Computed properties of VFe2ScN (P4/mmm)

This crystal was derived from MoFe2GaN (P4/mmm) by replacing Ga by Sc, then replacing Mo by V.

Structure relaxed by r2SCAN in our DFT code. Relaxed separately: the hybrid HSE06 (our DFT code), PBEsol (our DFT code) and the machine-learned potential PET-OMat-S.

Computing times, on virtual CPUs of a shared AMD EPYC server
Method | k-points | One run
r2SCAN (our DFT code) | 8×8×4 | 1.7 min on 1 CPU
PBEsol (our DFT code) | 8×8×4 | 59 s on 1 CPU
r2SCAN+SOC (VASP) | 8×8×4 | not given
r2SCAN (our DFT code, second run) | 8×8×4 | 79 s on 1 CPU
TM (VASP) | 8×8×4 | not given
HSE06 (our DFT code) | 8×8×4 | 1.9 min on 8 CPUs
PET-OMat-S | n/a | under 1 s on 1 CPU
PBEsol+DMFT (w2dynamics) | 14×14×14 | not given
One run is the wall time to compute the 10-atom cell from scratch, at fixed geometry with those k-points, plus any analysis of its bands, orbitals and charges, which differs between methods. DMFT's k-points and times are for primitive cells, which can have fewer atoms, and one run covers its bands and all the iterations of its loop.

r2SCAN tends to overstate a metal's moments. HSE06 tends to make a metal's bands too wide and its moments too large, so a GGA is often nearer to measurement. The density of states is a broadened average over interpolated bands, and can be 20% or more from the value at the Fermi level itself. Bulk VFe2ScN was computed with one antiparallel order, which can lower its symmetry. At its relaxed geometry under PBEsol, the parallel order ends about 30 meV per magnetic atom higher, and no other order was tried. That test may not hold for r2SCAN, which finds much larger moments.

The crystal is tetragonal (P4/mmm). Its 10-atom cell in POSCAR format:
VFe2ScN
1.0
3.9397 0 0
0 3.9397 0
0 0 7.9486
N Fe Sc V
2 4 2 2
Direct
0 0 0.25
0 0 0.75
0 0.5 0.25
0.5 0 0.25
0 0.5 0.75
0.5 0 0.75
0.5 0.5 0
0.5 0.5 0.5
0 0 0
0 0 0.5

Property | Method and value
Formation energy (eV/atom) | r2SCAN gives −0.272, PBEsol gives −0.401, PET-OMat-S gives −0.308
Spin moment per atom (μB) | r2SCAN gives 0.22, HSE06 gives 0.30, PBEsol gives 0.00
Volume per atom (Å³) | r2SCAN gives 12.34, PBEsol gives 11.42, PET-OMat-S gives 12.02
Bulk modulus (GPa) | PBEsol gives 185, PET-OMat-S gives 109
Density of states within 0.4 eV of E_F (states/eV per atom) | r2SCAN gives 0.69, HSE06 gives 0.38, PBEsol gives 1.08
Shear modulus (GPa) | PBEsol gives 90, PET-OMat-S gives 57

It has no band gap in r2SCAN, and the states at the Fermi level are mainly Fe d and V d. It has none in HSE06 either. Dynamical mean-field theory (PBEsol+DMFT in w2dynamics; U = 7.2 eV and J = 0.82 eV on Fe d; U = 5.8 eV and J = 0.64 eV on V d; a static U of 6 eV on N p) describes the paramagnet at 600 K. Such results depend on U and J, and some true Mott insulators stay metals. The paramagnet is a metal whose quasiparticles are damped, so its mass enhancement is rough. It has a mass enhancement of 2.5 and unscreened d moments of up to 1.1 μB.

At 0 K, r2SCAN finds no imaginary vibration at the zone centre.